Relaxed structures: In4Al4P4Sb3As

In In4Al4P4Sb3As, one In atom in 8 (next to 3 P and 1 Sb) was replaced by Mg, Cd or Pb. All runs used one cell of 32 atoms, in which the atoms and the lattice relaxed.

Mg substituting for In (next to 3 P and 1 Sb) in In4Al4P4Sb3As (R3m), 1 in 8, relaxed in PBE:
32
Lattice="8.4886 0 0 4.2443 -7.3636 0.0005 4.2443 2.4555 -13.9372" pbc="T T T"
Sb 12.733 -4.898 -11.332
Sb 6.367 -1.241 -11.251
Sb 10.611 -1.241 -11.251
As 8.489 -4.907 -11.248
Al 6.432 -3.764 -10.324
Al 10.545 -3.764 -10.324
Al 8.489 0.047 -10.276
Al 4.244 0.113 -10.33
P 6.369 -3.685 -7.946
P 10.609 -3.685 -7.946
P 4.244 0.002 -7.947
P 8.489 0 -7.922
In 8.489 -2.464 -7.112
In 6.359 1.234 -7.088
In 10.619 1.234 -7.088
In 12.733 -2.456 -7.034
Sb 6.364 -6.144 -4.258
Sb 10.613 -6.144 -4.258
As 4.244 -2.449 -4.259
Sb 8.489 -2.436 -4.299
Al 8.489 -4.88 -3.264
Al 4.244 -4.792 -3.327
Al 2.206 -1.292 -3.309
Al 6.283 -1.292 -3.309
P 4.244 -4.905 -0.958
P 2.151 -1.218 -0.959
P 6.338 -1.218 -0.959
P 8.489 -4.932 -0.935
In 6.389 -3.657 -0.165
In 10.589 -3.657 -0.165
Mg 4.244 -0.004 -0.205
In 8.489 -0.039 -0.126

Cd substituting for In (next to 3 P and 1 Sb) in In4Al4P4Sb3As (R3m), 1 in 8, relaxed in PBE:
32
Lattice="8.5389 0 0 4.2694 -7.3401 0.0117 4.2694 2.4685 -13.9354" pbc="T T T"
Sb 12.808 -4.861 -11.286
As 8.539 -4.874 -11.235
Sb 6.4 -1.213 -11.243
Sb 10.678 -1.213 -11.243
Al 6.481 -3.736 -10.313
Al 10.596 -3.736 -10.313
Al 8.539 0.036 -10.273
Al 4.269 0.119 -10.328
P 6.408 -3.656 -7.936
P 10.669 -3.656 -7.936
P 4.269 0.019 -7.944
P 8.539 0.016 -7.919
In 8.539 -2.446 -7.1
In 6.396 1.238 -7.09
In 10.682 1.238 -7.09
In 12.808 -2.438 -7.032
As 4.269 -2.436 -4.255
Sb 8.539 -2.419 -4.288
Sb 6.397 -6.112 -4.249
Sb 10.681 -6.112 -4.249
Al 8.539 -4.878 -3.272
Al 4.269 -4.781 -3.325
Al 2.225 -1.286 -3.318
Al 6.314 -1.286 -3.318
P 4.269 -4.882 -0.952
P 2.145 -1.215 -0.969
P 6.394 -1.215 -0.969
P 8.539 -4.888 -0.943
In 6.419 -3.65 -0.153
In 10.659 -3.65 -0.153
Cd 4.269 -0.008 -0.169
In 8.539 -0.033 -0.12

Pb substituting for In (next to 3 P and 1 Sb) in In4Al4P4Sb3As (R3m), 1 in 8, relaxed in PBE:
32
Lattice="8.5824 0 0 4.2912 -7.44 0.0024 4.2912 2.4845 -13.9075" pbc="T T T"
As 8.582 -4.963 -11.201
Sb 6.428 -1.244 -11.205
Sb 10.737 -1.244 -11.205
Sb 12.874 -4.952 -11.051
Al 6.55 -3.759 -10.29
Al 10.615 -3.759 -10.29
Al 8.582 -0.027 -10.26
Al 4.291 0.104 -10.309
P 6.449 -3.72 -7.915
P 10.716 -3.72 -7.915
P 4.291 0.007 -7.926
P 8.582 -0.003 -7.9
In 8.582 -2.481 -7.084
In 6.433 1.245 -7.093
In 10.732 1.245 -7.093
In 12.874 -2.481 -7.039
As 4.291 -2.484 -4.252
Sb 8.582 -2.464 -4.269
Sb 6.432 -6.203 -4.25
Sb 10.733 -6.203 -4.25
Al 4.291 -4.858 -3.365
Al 8.582 -4.94 -3.359
Al 2.23 -1.297 -3.386
Al 6.353 -1.297 -3.386
P 4.291 -4.958 -0.976
P 8.582 -4.843 -1
P 2.075 -1.292 -1.013
P 6.508 -1.292 -1.013
In 6.421 -3.717 -0.134
In 10.744 -3.717 -0.134
Pb 4.291 0.016 -0.116
In 8.582 0 -0.082
